Relaxed structures: InAlSe2

In InAlSe2, every Se atom was replaced by S or Te. Each began in the structure of InAlSe2, and the atoms and the lattice relaxed within its symmetry.

InAlSe2 (C2/c), relaxed in SG4 (VASP):
{"group": "C2/c", "cell": {"a": 10.017, "b": 7.89, "c": 6.196, "beta": 128.03}, "sites": [["Al", "4e", 0, 0.4992, 0.75], ["In", "4e", 0, 0.0056, 0.25], ["Se", "8f", 0.1662, 0.3338, 0.1663]]}

InAlS2 (C2/c), relaxed in SG4 (VASP):
{"group": "C2/c", "cell": {"a": 9.753, "b": 7.944, "c": 5.878, "beta": 126.91}, "sites": [["Al", "4e", 0, 0.4906, 0.75], ["In", "4e", 0, 0.0595, 0.25], ["S", "8f", 0.1558, 0.346, 0.1643]]}

InAlTe2 (started in I4/mcm), relaxed in SG4 (VASP):
{"group": "C2/c", "cell": {"a": 10.569, "b": 8.221, "c": 6.647, "beta": 128.94}, "sites": [["Al", "4e", 0, 0.5, 0.75], ["In", "4e", 0, 0.001, 0.25], ["Te", "8f", 0.1775, 0.3225, 0.1774]]}

InAlS2 (C2/c), held on the lattice of InAlSe2, relaxed in SG4 (VASP):
{"group": "C2/c", "cell": {"a": 10.013, "b": 7.893, "c": 6.194, "beta": 128.0}, "sites": [["Al", "4e", 0, 0.4891, 0.75], ["In", "4e", 0, 0.059, 0.25], ["S", "8f", 0.152, 0.3495, 0.1619]]}
